Hf7Ti5N16 (Pm)

Hf7Ti5N16 was built from Zr3N4 (Pnma) by replacing Zr by Hf, then replacing 41.7% of the Hf by Ti in an ordered pattern.

Method
We optimised the atoms and lattice with plane-wave HSE06 in our DFT code, keeping the symmetry. For comparison we relaxed it with r2SCAN (our DFT code).

Computing times, on virtual CPUs of a shared AMD EPYC server
Method | k-points | One run
HSE06 (our DFT code) | 2×7×2 | 1.8 min on 4 CPUs
r2SCAN (our DFT code) | 2×7×2 | 89 s on 2 CPUs
GLLB-SC (GPAW) | 2×7×2 | not given
v2-sregTM (VASP) | 2×7×2 | not given
HISS+SOC (our DFT code) | 1×4×1 | 4 min on 4 CPUs
G0W0@r2SCAN (VASP) | 1×4×1 | not given
evGW@r2SCAN (VASP) | 1×4×1 | not given
One run is the wall time to compute the 28-atom cell from scratch, at fixed geometry with those k-points, plus any analysis of its bands, orbitals and charges, which differs between methods.

Properties
Band gap (eV): HSE06 gives 1.64, r2SCAN gives 0.94
Formation energy (eV/atom): HSE06 gives −1.597, r2SCAN gives −1.728
Volume per atom (Å³): HSE06 gives 11.16, r2SCAN gives 11.23
Harmonic-mean hole mass (m_e): r2SCAN gives 0.70

In HSE06 the gap is direct. evGW@r2SCAN tends to overestimate gaps. The self-consistent evGW@r2SCAN in the program VASP gives a band gap of 1.67 eV. The hybrid HISS+SOC in our DFT code disagrees on the band gap, giving 2.10 eV.

Stability
At 0 K, PBEsol in our DFT code finds it unstable, with imaginary vibration at the zone centre (down to 152i cm⁻¹).

Structure
The crystal is monoclinic (Pm). Its primitive cell in extended XYZ format, in Å:
28
Lattice="9.5274 0 -0.0498 0 3.148 0 -0.0545 0 10.415" pbc="T T T"
N 4.738 0.787 2.8
N 4.683 2.361 7.499
N 9.341 2.361 8.017
N 9.449 0.787 2.316
N 7.236 0.787 7.375
N 2.254 2.361 3.068
N 7.018 2.361 2.116
N 2.465 0.787 8.076
N 8.145 0.787 10.221
N 1.363 2.361 0.203
N 6.012 2.361 4.854
N 3.357 0.787 5.338
N 8.556 0.787 5.008
N 1.018 2.361 5.701
N 5.657 2.361 10.179
N 3.789 0.787 0.308
Hf 5.418 0.787 6.364
Hf 0.598 0.787 9.134
Hf 3.659 2.361 9.355
Hf 1.071 0.787 4.344
Hf 7.014 0.787 3.575
Hf 7.279 2.361 8.843
Hf 2.168 0.787 1.55
Ti 4.134 2.361 3.787
Ti 8.774 2.361 1.293
Ti 5.669 0.787 0.9
Ti 8.593 2.361 6.216
Ti 2.691 2.361 6.622